Relaxed structures: Y3ZrO

In Y3ZrO, every Zr atom was replaced by Ti or Hf. Each began in the structure of Y3ZrO, and the atoms and the lattice relaxed within its symmetry.

Y3TiO (Pm-3m), spin-polarized, relaxed in LDA (VASP) (doubtful):
{"group": "Pm-3m", "cell": {"a": 4.657}, "sites": [["O", "1b", 0.5, 0.5, 0.5], ["Ti", "1a", 0, 0, 0], ["Y", "3c", 0, 0.5, 0.5]]}

Y3TiO (Pm-3m), spin-polarized, relaxed in OFR2 (VASP) (doubtful):
{"group": "Pm-3m", "cell": {"a": 4.781}, "sites": [["O", "1b", 0.5, 0.5, 0.5], ["Ti", "1a", 0, 0, 0], ["Y", "3c", 0, 0.5, 0.5]]}

Y3HfO (Pm-3m), relaxed in LDA (VASP):
{"group": "Pm-3m", "cell": {"a": 4.703}, "sites": [["Hf", "1a", 0, 0, 0], ["O", "1b", 0.5, 0.5, 0.5], ["Y", "3c", 0, 0.5, 0.5]]}

Y3HfO (Pm-3m), relaxed in OFR2 (VASP):
{"group": "Pm-3m", "cell": {"a": 4.785}, "sites": [["Hf", "1a", 0, 0, 0], ["O", "1b", 0.5, 0.5, 0.5], ["Y", "3c", 0, 0.5, 0.5]]}

Y3TiO (Pm-3m), held on the lattice of Y3ZrO, relaxed in r2SCAN (our DFT code):
{"group": "Pm-3m", "cell": {"a": 4.844}, "sites": [["O", "1b", 0.5, 0.5, 0.5], ["Ti", "1a", 0, 0, 0], ["Y", "3c", 0, 0.5, 0.5]]}

Y3TiO (Pm-3m), held on the lattice of Y3ZrO, relaxed in PBEsol (our DFT code):
{"group": "Pm-3m", "cell": {"a": 4.774}, "sites": [["O", "1b", 0.5, 0.5, 0.5], ["Ti", "1a", 0, 0, 0], ["Y", "3c", 0, 0.5, 0.5]]}

Y3TiO (Pm-3m), held on the lattice of Y3ZrO, relaxed in LDA (VASP):
{"group": "Pm-3m", "cell": {"a": 4.719}, "sites": [["O", "1b", 0.5, 0.5, 0.5], ["Ti", "1a", 0, 0, 0], ["Y", "3c", 0, 0.5, 0.5]]}

Y3TiO (Pm-3m), held on the lattice of Y3ZrO, relaxed in LAK (VASP):
{"group": "Pm-3m", "cell": {"a": 4.928}, "sites": [["O", "1b", 0.5, 0.5, 0.5], ["Ti", "1a", 0, 0, 0], ["Y", "3c", 0, 0.5, 0.5]]}

Y3TiO (Pm-3m), held on the lattice of Y3ZrO, relaxed in OFR2 (VASP):
{"group": "Pm-3m", "cell": {"a": 4.803}, "sites": [["O", "1b", 0.5, 0.5, 0.5], ["Ti", "1a", 0, 0, 0], ["Y", "3c", 0, 0.5, 0.5]]}
